In2Al4As3Sb3 (P3m1)

The starting structure is that of AlAs (F-43m), with 1/3 of the Al replaced by In and 1/2 of the As replaced by Sb in one ordered arrangement.

How was it computed?
Structure relaxed by r2SCAN in the program VASP. Relaxed separately: the hybrid HSE06 (VASP) and PBEsol (GPAW).

Computing times, on virtual CPUs of a shared AMD EPYC server
Method | k-points | One run
r2SCAN (VASP) | 7×7×1 | not given
PBEsol (GPAW) | 7×7×1 | 3.1 min on 2 CPUs
r2SCANh (VASP) | 4×4×1 | not given
HSE06 (VASP) | 4×4×1 | not given
One run is the wall time to compute the 12-atom cell from scratch, at fixed geometry with those k-points, plus any analysis of its bands, orbitals and charges, which differs between methods. Semilocal runs correct the energies, forces and stresses of HSE06 (VASP) for a coarse k-mesh, and a single run's time leaves them out.

Spin-orbit coupling is left out of the properties listed below, though the crystal holds Sb. The hardness isn't simulated, but is estimated as 0.151 times the shear modulus, by Teter's empirical rule. In tests on known covalent crystals, that was typically within 20% of the measured hardness, and at times 50% off. It leaves out the hardening of real samples by alloying, dopants and other defects. The HSE06 k-mesh is coarse, which can put its gap about 0.1 eV off.

Where are the atoms?
The crystal is trigonal (P3m1). Its primitive cell in POSCAR format:
In2Al4As3Sb3
1.0
4.2862 0 0
-2.1431 3.712 0
0 0 21.0729
Al As In Sb
4 3 2 3
Direct
0 0 0.0008
0.3333 0.6667 0.1717
0.6667 0.3333 0.3429
0.3333 0.6667 0.6614
0 0 0.3761
0.3333 0.6667 0.5451
0.6667 0.3333 0.6942
0 0 0.5021
0.6667 0.3333 0.8196
0.3333 0.6667 0.045
0.6667 0.3333 0.2161
0 0 0.8749

What does the calculation predict?
Property | r2SCAN | HSE06 | PBEsol
Band gap (eV) | 0.19 | 0.43 | 0.00
Formation energy (eV/atom) | −0.336 | −0.343 | −0.180
Volume per atom (Å³) | 27.94 | 27.89 | 27.63
Bulk modulus (GPa) | 58 | n/a | 56
Vickers hardness estimate (GPa) | 4.9 | n/a | 4.2

The r2SCAN gap is so narrow that the bands may be crossed or inverted. VdW-DF2 in the program VASP disagrees on the volume per atom, giving 30.96 Å³.

What is known of its stability?
At 0 K, PBEsol finds no imaginary vibration at the zone centre.